Crystal record: Ca4Ir2Pt2AlGa (C2)

This crystal was modelled from Ca2IrRhGa (Imm2) by replacing 50% of the Ga by Al in an ordered pattern, then replacing Rh by Pt.

How was it computed?
PBEsol: plane-wave DFT (our DFT code), gave the structure
HSE06: hybrid DFT (our DFT code), at the PBEsol geometry
MACE-MPA-0: machine-learned potential, relaxed for itself
HISS: hybrid DFT (our DFT code), at the PBEsol geometry

Computing times, on virtual CPUs of a shared AMD EPYC server
Method | k-points | One run
PBEsol (our DFT code) | 7×7×7 | 2.7 min on 1 CPU
r2SCAN (VASP) | 7×7×7 | not given
HISS (our DFT code) | 7×7×7 | 97 s on 12 CPUs
HSE06 (our DFT code) | 7×7×7 | 1.7 min on 12 CPUs
MACE-MPA-0 | n/a | under 1 s on 1 CPU
One run is the wall time to compute the 10-atom cell from scratch, at fixed geometry with those k-points, plus any analysis of its bands, orbitals and charges, which differs between methods.

HSE06 tends to make a metal's bands too wide and its moments too large, so a GGA is often nearer to measurement. HISS tends to make a metal's bands too wide and its moments too large, so a GGA is often nearer to measurement. HISS is a doubly range-separated hybrid on PBE, with exact exchange only at middle range. The density of states is a broadened average over interpolated bands, and can be 20% or more from the value at the Fermi level itself.

Where are the atoms?
Monoclinic, C2 (No. 5), with a = 9.725 Å, b = 5.678 Å, c = 8.090 Å, β = 114.6°
Ca 4c (0.299, 0.002, 0.400), 4c (0.201, 0.503, 0.101)
Al 2a (0, 0.991, 0)
Ga 2b (0, 0.990, 1/2)
Pt 4c (0.000, 0.265, 0.248)
Ir 4c (0.000, 0.739, 0.249)

What does the calculation predict?
Property | Method and value
Formation energy (eV/atom) | PBEsol gives −0.748, MACE-MPA-0 gives −0.814
Volume per atom (Å³) | PBEsol gives 20.31, MACE-MPA-0 gives 21.17
Bulk modulus (GPa) | MACE-MPA-0 gives 81
Density of states at E_F (states/eV per atom) | PBEsol gives 0.45, HSE06 gives 0.36, HISS gives 0.34

It has no band gap in PBEsol. It has none in HISS or HSE06 either.

What is known of its stability?
At 0 K, MACE-MPA-0 finds no imaginary vibration in a supercell of 80 atoms.